Relaxed structures: ScGa2AlN4

Biaxial strain was applied to ScGa2AlN4 in the (001) plane. Positive strain is tensile. The atoms and the rest of the lattice relaxed, so that the only stress is the imposed one.

ScGa2AlN4 (P-42m), -1% biaxial strain in the (001) plane, relaxed in PBEsol (VASP):
{"group": "P-42m", "cell": {"a": 4.534, "c": 4.571}, "sites": [["Al", "1a", 0, 0, 0], ["Ga", "2f", 0, 0.5, 0.5], ["N", "4n", 0.2362, 0.2362, 0.2533], ["Sc", "1d", 0.5, 0.5, 0]]}

ScGa2AlN4 (P-42m), -0.5% biaxial strain in the (001) plane, relaxed in PBEsol (VASP):
{"group": "P-42m", "cell": {"a": 4.556, "c": 4.544}, "sites": [["Al", "1a", 0, 0, 0], ["Ga", "2f", 0, 0.5, 0.5], ["N", "4n", 0.2362, 0.2362, 0.2531], ["Sc", "1d", 0.5, 0.5, 0]]}

ScGa2AlN4 (P-42m), +0.5% biaxial strain in the (001) plane, relaxed in PBEsol (VASP):
{"group": "P-42m", "cell": {"a": 4.602, "c": 4.487}, "sites": [["Al", "1a", 0, 0, 0], ["Ga", "2f", 0, 0.5, 0.5], ["N", "4n", 0.2363, 0.2363, 0.2528], ["Sc", "1d", 0.5, 0.5, 0]]}

ScGa2AlN4 (P-42m), +1% biaxial strain in the (001) plane, relaxed in PBEsol (VASP):
{"group": "P-42m", "cell": {"a": 4.625, "c": 4.457}, "sites": [["Al", "1a", 0, 0, 0], ["Ga", "2f", 0, 0.5, 0.5], ["N", "4n", 0.2364, 0.2364, 0.2526], ["Sc", "1d", 0.5, 0.5, 0]]}

ScGa2AlN4 (P-42m), +1% biaxial strain in the (001) plane, other dimensions held, relaxed in PBEsol (VASP):
{"group": "P-42m", "cell": {"a": 4.625, "c": 4.515}, "sites": [["Al", "1a", 0, 0, 0], ["Ga", "2f", 0, 0.5, 0.5], ["N", "4n", 0.2365, 0.2365, 0.2526], ["Sc", "1d", 0.5, 0.5, 0]]}
